Relaxed structures: Sr3Al2MoO9

The amount of N in Sr3Al2MoO9 was varied, by putting it in place of one O atom (next to 1 Al and 1 Mo) in cells of 45 and 15 atoms. In each cell the atoms and the lattice relaxed.

N substituting for O (next to 1 Al and 1 Mo) in Sr3Al2MoO9 (P-3m1), 3.7% N, spin-polarized, relaxed in r2SCAN:
45
Lattice="-2.7176 -4.7069 -6.6808 -2.7179 4.7028 -6.6777 5.4257 -0.0023 -6.6752" pbc="T T T"
Sr -0.013 -0.004 -19.986
Mo 0.105 -0.07 -16.608
O -1.396 -0.796 -15.595
N 1.361 -0.79 -15.599
O -0.026 1.592 -15.59
O -1.343 -2.365 -13.363
O 1.348 -2.349 -13.374
O -2.711 -0.008 -13.355
O 1.353 2.338 -13.366
Sr -0.022 0.013 -13.33
Al -2.725 1.56 -12.353
Al 0.023 -3.169 -12.342
Al 2.718 1.571 -12.342
Sr -2.711 -1.579 -11.258
O 1.284 -3.883 -11.162
Sr 2.687 -1.63 -11.2
O -4.082 0.805 -11.156
O 2.689 3.126 -11.156
Sr 0.033 3.181 -11.214
O -0.037 -1.54 -11.135
O -1.381 0.8 -11.103
O 1.341 0.786 -11.119
Mo -0.012 0.004 -10.019
O -2.705 -3.148 -8.914
O -1.352 -0.787 -8.903
O 1.348 -0.786 -8.921
O 4.06 -0.79 -8.912
O -0.004 1.57 -8.907
O -1.367 3.914 -8.917
Sr 0.038 -3.17 -8.846
Sr 2.699 1.531 -8.804
Sr -2.696 1.597 -8.801
Al -2.699 -1.567 -7.672
Al 2.7 -1.589 -7.685
Al 0.009 3.141 -7.685
O 1.346 -2.356 -6.672
O -1.36 -2.35 -6.682
O -2.711 0.003 -6.665
Sr 0 -0.012 -6.674
O 2.697 -0.014 -6.705
O -1.342 2.346 -6.68
O 1.32 0.792 -4.462
O -0.011 -1.561 -4.445
O -1.381 0.791 -4.429
Mo -0.01 0 -3.336

N substituting for O (next to 1 Al and 1 Mo) in Sr3Al2MoO9 (P-3m1), 3.7% N, spin-polarized, relaxed in PBEsol:
45
Lattice="-2.7099 -4.6884 -6.6591 -2.7112 4.6901 -6.6598 5.4112 -0.0003 -6.6554" pbc="T T T"
Sr -0.016 0.007 -19.926
Mo 0.096 -0.058 -16.565
N 1.364 -0.784 -15.553
O -1.394 -0.786 -15.549
O -0.028 1.595 -15.548
O 1.345 -2.338 -13.331
O -2.704 -0.002 -13.315
Sr -0.018 0.013 -13.296
O 1.348 2.334 -13.329
Al 0.02 -3.148 -12.296
Al -2.718 1.564 -12.309
Al 2.706 1.57 -12.299
Sr -2.707 -1.567 -11.225
Sr 2.68 -1.623 -11.176
Sr 0.034 3.176 -11.189
O 1.287 -3.872 -11.116
O -0.035 -1.537 -11.104
O -4.075 0.81 -11.128
O -1.378 0.802 -11.072
O 1.34 0.79 -11.09
O 2.677 3.121 -11.128
Mo -0.01 0.007 -9.989
O -2.695 -3.134 -8.881
O -1.345 -0.782 -8.876
O 1.349 -0.78 -8.894
O 4.047 -0.786 -8.883
O -0.003 1.57 -8.879
O -1.362 3.9 -8.89
Sr 0.039 -3.157 -8.812
Sr 2.694 1.538 -8.768
Sr -2.694 1.59 -8.769
Al -2.693 -1.561 -7.658
Al 2.695 -1.578 -7.671
Al 0.006 3.131 -7.671
O -1.352 -2.338 -6.663
O 1.346 -2.346 -6.653
Sr -0.001 -0.008 -6.654
O 2.689 -0.009 -6.682
O -1.343 2.341 -6.659
O 1.365 2.337 -6.66
O -2.701 0.005 -6.645
O -0.011 -1.558 -4.434
O -1.377 0.792 -4.413
O 1.32 0.79 -4.447
Mo -0.009 0 -3.325

N substituting for O (next to 1 Al and 1 Mo) in Sr3Al2MoO9 (P-3m1), 11.1% N, spin-polarized, relaxed in r2SCAN:
15
Lattice="2.7391 -4.7207 0.0127 2.7187 4.709 0 0.0157 -0.009 6.6922" pbc="T T T"
Sr 5.439 -0.001 0.09
Al 2.744 1.555 1.046
Sr 2.769 -1.599 2.159
O 1.321 0.809 2.199
O 4.005 0.827 2.218
O 2.678 3.16 2.199
Mo 0.114 -0.066 3.44
O 2.733 -3.131 4.463
N 1.37 -0.791 4.452
O 4.078 -0.801 4.463
Sr 2.79 1.529 4.523
Al 2.774 -1.601 5.675
O 1.39 -2.365 6.686
O 2.743 -0.021 6.686
O 1.391 2.336 6.674

N substituting for O (next to 1 Al and 1 Mo) in Sr3Al2MoO9 (P-3m1), 11.1% N, spin-polarized, relaxed in PBEsol:
15
Lattice="2.7263 -4.7036 0.0094 2.7102 4.6943 0 0.0116 -0.0067 6.67" pbc="T T T"
Sr 5.419 0.001 0.08
Al 2.733 1.552 1.044
Sr 2.753 -1.589 2.143
O 1.314 0.81 2.187
O 3.995 0.823 2.226
O 2.666 3.151 2.187
Mo 0.102 -0.059 3.418
O 2.721 -3.12 4.445
N 1.371 -0.792 4.437
O 4.063 -0.797 4.445
Sr 2.775 1.528 4.517
Al 2.752 -1.589 5.651
O 1.379 -2.356 6.665
O 2.73 -0.016 6.665
O 1.382 2.332 6.651
